CsNaPdSi2 (P-6m2)

This crystal was built from CsRbPtC2 (P3m1) by replacing Pt by Pd, then replacing C by Si, then replacing Rb by Na.

How was it computed?
Our DFT code relaxed the cell in PBEsol, with our DFT code's soft PAW datasets, plane waves to 420 eV, Gaussian smearing of 0.02 eV. A copy was also relaxed with the hybrid HSE06 (VASP) and the machine-learned potential SevenNet-0.

Computing times, on virtual CPUs of a shared AMD EPYC server
Method | k-points | One run
PBEsol (our DFT code) | 5×5×4 | 30 s on 1 CPU
r2SCAN (our DFT code) | 5×5×4 | 17 s on 1 CPU
HSE12 (VASP) | 3×3×3 | not given
HSE06 (VASP) | 3×3×3 | not given
SevenNet-0 | n/a | under 1 s on 1 CPU
One run is the wall time to compute the 5-atom cell from scratch, at fixed geometry with those k-points, plus any analysis of its bands, orbitals and charges, which differs between methods. Semilocal runs correct the energies, forces and stresses of HSE12 (VASP) and HSE06 (VASP) for a coarse k-mesh, and a single run's time leaves them out.

The HSE06 k-mesh is coarse, which can put its gap about 0.05 eV off.

Where are the atoms?
The crystal is hexagonal (P-6m2). Its primitive cell in fractional coordinates:
a, b, c = 5.545, 5.545, 6.701 Å; α, β, γ = 90°, 90°, 120°
Si 0.6667 0.3333 0.1671
Si 0.6667 0.3333 0.4828
Na 0.3333 0.6667 0.325
Cs 0 0 0.825
Pd 0.6667 0.3333 0.825

Na has 6 Si at 3.37 Å.

What does the calculation predict?
Band gap (eV): PBEsol gives 0.33, HSE06 gives 0.87
Formation energy (eV/atom): PBEsol gives 0.104, HSE06 gives 0.012, SevenNet-0 gives 0.157
Volume per atom (Å³): PBEsol gives 35.68, HSE06 gives 37.45, SevenNet-0 gives 37.88
Bulk modulus (GPa): PBEsol gives 23
Harmonic-mean electron mass (m_e): PBEsol gives 0.335, HSE06 gives 0.356
Harmonic-mean hole mass (m_e): PBEsol gives 0.43, HSE06 gives 0.46

In PBEsol the gap is indirect. LMBJ in the program VASP has no result, as it failed a test of convergence.

What is known of its stability?
At 0 K, PBEsol finds no imaginary vibration at the zone centre, though SevenNet-0 finds it unstable, with imaginary vibration at the zone centre (down to 76i cm⁻¹). In PBEsol it is unstable against its elements.